Relaxed structures: W4SeTe7

In W4SeTe7, one W atom in 8 (site 1 of 4) was replaced by Fe or Mo. All runs used one cell of 24 atoms, in which the atoms and the lattice relaxed.

Fe substituting for W (site 1 of 4) in W4SeTe7 (Pm), 1 in 8, spin-polarized, relaxed in rev-vdW-DF2 (VASP):
24
Lattice="-6.0675 3.526 -0.008 6.0675 3.526 0.008 -0.0201 -3.526 -13.9416" pbc="T T T"
Te -4.088 -0.012 -12.25
Te 1.979 0.012 -12.241
Te -1.044 1.763 -12.214
Te -0.954 -1.763 -12.082
Fe 1.121 -1.763 -10.416
W 3.953 -0.058 -10.373
W -2.115 0.058 -10.381
W 0.975 1.763 -10.364
Se 1.948 -0.031 -8.834
Se 1.948 3.557 -8.834
Te 5.142 1.763 -8.702
Te -1.062 1.763 -8.531
Te -2.023 -0.006 -5.338
Te -5.042 1.763 -5.345
Te 1.028 1.763 -5.338
Te -2.023 3.532 -5.338
W -1.009 1.763 -3.516
W -4.046 3.525 -3.505
W 2.022 3.528 -3.497
W -1.006 5.289 -3.51
Te 1.009 1.763 -1.675
Te -2.016 3.523 -1.678
Te 4.052 3.529 -1.669
Te 1.01 5.289 -1.67

Mo substituting for W (site 1 of 4) in W4SeTe7 (Pm), 1 in 8, relaxed in rev-vdW-DF2 (VASP):
24
Lattice="-6.0695 3.5068 -0.0021 6.0695 3.5068 0.0021 -0.0049 -3.5068 -14.0148" pbc="T T T"
Te -1.009 -1.753 -12.26
Te -4.061 0.003 -12.325
Te 2.008 -0.003 -12.323
Te -1.011 1.753 -12.25
Mo 1.046 -1.753 -10.454
W -2.077 -0.009 -10.449
W 3.992 0.009 -10.447
W 1.057 1.753 -10.446
Se 2.014 0.002 -8.833
Se 2.014 3.505 -8.833
Te -1.015 1.753 -8.64
Te 5.06 1.753 -8.633
Te -2.028 0 -5.355
Te -5.049 1.753 -5.363
Te 1.021 1.753 -5.362
Te -2.028 3.507 -5.355
W -1.007 1.753 -3.528
W -4.049 3.507 -3.52
W 2.02 3.507 -3.518
W -1.007 5.26 -3.528
Te 1.009 1.753 -1.687
Te -2.02 3.507 -1.692
Te 4.05 3.507 -1.69
Te 1.009 5.26 -1.686
